Sc2GeSnO7 (Cm)

This crystal was built from Sc2GeSiO7 (Cm; itself made from In2Si2O7 by substitution) by replacing Si by Sn.

r2SCAN: meta-GGA DFT (VASP), gave the structure
HSEsol: hybrid DFT (VASP), at the r2SCAN geometry
PBE: plane-wave DFT (VASP), relaxed for itself
MACE-MPA-0: machine-learned potential, relaxed for itself

Computing times, on virtual CPUs of a shared server
Method | k-points | One run
r2SCAN (VASP) | 5×5×6 | not given
r2SCAN (GPAW) | 5×5×6 | 9.8 min on 8 CPUs
PBE (VASP) | 5×5×6 | not given
MS2 (GPAW) | 5×5×6 | 11 min on 8 CPUs
HSEsol (VASP) | 3×3×3 | not given
MACE-MPA-0 | n/a | under 1 s on 1 CPU
One run is the wall time to compute the 11-atom cell from scratch, at fixed geometry with those k-points, plus any analysis of its bands, orbitals and charges, which differs between methods.

The HSEsol k-mesh misses a band edge, which was reached by a step of 0.15 eV along the r2SCAN bands.

The crystal is monoclinic (Cm). Its primitive cell in POSCAR format:
Sc2GeSnO7
1.0
3.2866 -4.4312 -0.0128
3.2866 4.4312 -0.0128
-1.0504 0 5.0767
O Sn Sc Ge
7 1 2 1
Direct
0.9426 0.5706 0.804
0.394 0.0666 0.2124
0.0666 0.394 0.2124
0.5706 0.9426 0.804
0.026 0.026 0.5675
0.5948 0.5948 0.2181
0.4352 0.4352 0.6912
0.736 0.736 0.5919
0.3098 0.6971 0.9973
0.6971 0.3098 0.9973
0.2273 0.2273 0.404

Sc has 6 O at 2.03 to 2.32 Å; Sn has 5 O at 1.94 to 2.14 Å; Ge has 4 O at 1.71 to 1.80 Å.

At 0 K, PBE finds no imaginary vibration at the zone centre.

Property | r2SCAN | HSEsol | PBE | MACE-MPA-0
Band gap (eV) | 4.21 | 5.26 | 3.38 | n/a
Formation energy (eV/atom) | −2.716 | n/a | −2.463 | −2.621
Volume per atom (Å³) | 13.43 | n/a | 13.80 | 13.81
Bulk modulus (GPa) | n/a | n/a | n/a | 117
Harmonic-mean electron mass (m_e) | 0.517 | n/a | 0.518 | n/a
Highest TO phonon at Γ (cm⁻¹) | n/a | n/a | 903 | 879

In r2SCAN the gap is indirect; the valence edge is mainly O p; the conduction edge is mainly O s, Sn s and O p.